Computed properties of TaCoNi2 (I4/mmm)

This crystal was modelled from TaCoNi2 (Amm2) by relaxing it anew from a structure of space group I4/mmm.

How was it computed?
Structure relaxed by r2SCAN in the program VASP. Also run on that structure: RPA@r2SCAN (VASP). Relaxed separately: PBEsol (VASP).

Computing times, on virtual CPUs of a shared Intel Xeon server
Method | k-points | One run
r2SCAN (VASP) | 15×15×15 | not given
r2SCAN (GPAW) | 15×15×15 | 6.9 min on 8 CPUs
PBEsol (VASP) | 15×15×15 | not given
MS-B86bl (VASP) | 15×15×15 | not given
RPA@r2SCAN (VASP) | n/a | not given
One run is the wall time to compute the 4-atom cell from scratch, at fixed geometry with those k-points, plus any analysis of its bands, orbitals and charges, which differs between methods. The RPA's time for a cell covers about twenty starts of its program, on the primitive cell and several k-meshes, which count as one run.

The properties listed below are for a state with no moment on Co or Ni. The RPA's numerical error is about 5 meV per atom in a crystal with a clear gap and 15 in one without, or at times three times that, so it doesn't resolve smaller differences. Its formation energies count from magnetic elements whose own energies can be 0.1 to 0.2 eV per atom off. The Fermi velocity is from interpolated bands, which at times puts it 10 to 20% too low. The density of states is a broadened average over interpolated bands, and can be 20% or more from the value at the Fermi level itself.

Where are the atoms?
{"space_group": "I4/mmm (No. 139)", "abc_angstrom": [3.568, 3.568, 7.497], "angles": [90, 90, 90], "sites": [["Co", "2b", 0, 0, 0.5], ["Ni", "4d", 0, 0.5, 0.25], ["Ta", "2a", 0, 0, 0]]}

What does the calculation predict?
Formation energy (eV/atom): r2SCAN gives −0.201, PBEsol gives −0.310, RPA@r2SCAN gives −0.225
Volume per atom (Å³): r2SCAN gives 11.93, PBEsol gives 11.79
Density of states at E_F (states/eV per atom): r2SCAN gives 1.19, PBEsol gives 1.16
Mean Fermi velocity (10⁵ m/s): r2SCAN gives 1.5, PBEsol gives 1.5

It has no band gap in r2SCAN, and the states at the Fermi level are mainly Co d and Ni d.

What is known of its stability?
At 0 K, the machine-learned potential SevenNet-l3i5 finds no imaginary vibration in a supercell of 32 atoms. In r2SCAN another structure, of space group Amm2, lies 56 meV/atom lower. In RPA@r2SCAN (VASP), at the r2SCAN geometry, another structure, of space group Amm2, lies 29 meV/atom lower. Between two structures, the frozen 4f shell of Ta can add up to 5 meV per atom for each 1% by which their volumes differ.